Relaxed structures: ZnGeN2

The crystal structure of ZnGeN2 was changed from P21/c to P3m1 or Pna21. The composition was held, and the atoms and the lattice relaxed within each structure's symmetry.

ZnGeN2 (P21/c), relaxed in PBEsol (VASP):
{"group": "P2_1/c", "cell": {"a": 5.478, "b": 6.374, "c": 5.471, "beta": 91.16}, "sites": [["Ge", "4e", 0.1682, 0.6373, 0.5849], ["N", "4e", 0.1792, 0.1223, 0.9225], ["N", "4e", 0.2981, 0.6461, 0.8998], ["Zn", "4e", 0.3243, 0.1327, 0.5933]]}

ZnGeN2 (P21/c), relaxed in LDA (CP2K):
{"group": "P2_1/c", "cell": {"a": 5.42, "b": 6.307, "c": 5.407, "beta": 91.23}, "sites": [["Ge", "4e", 0.168, 0.6372, 0.5847], ["N", "4e", 0.1786, 0.1217, 0.9232], ["N", "4e", 0.2966, 0.6471, 0.8991], ["Zn", "4e", 0.3255, 0.1326, 0.5934]]}

ZnGeN2 (P3m1), relaxed in LDA (CP2K):
{"group": "P3m1", "cell": {"a": 3.137, "c": 5.242}, "sites": [["Ge", "1b", "1/3", "2/3", 0.9767], ["N", "1a", 0, 0, 0.1142], ["N", "1b", "1/3", "2/3", 0.6429], ["Zn", "1a", 0, 0, 0.5062]]}
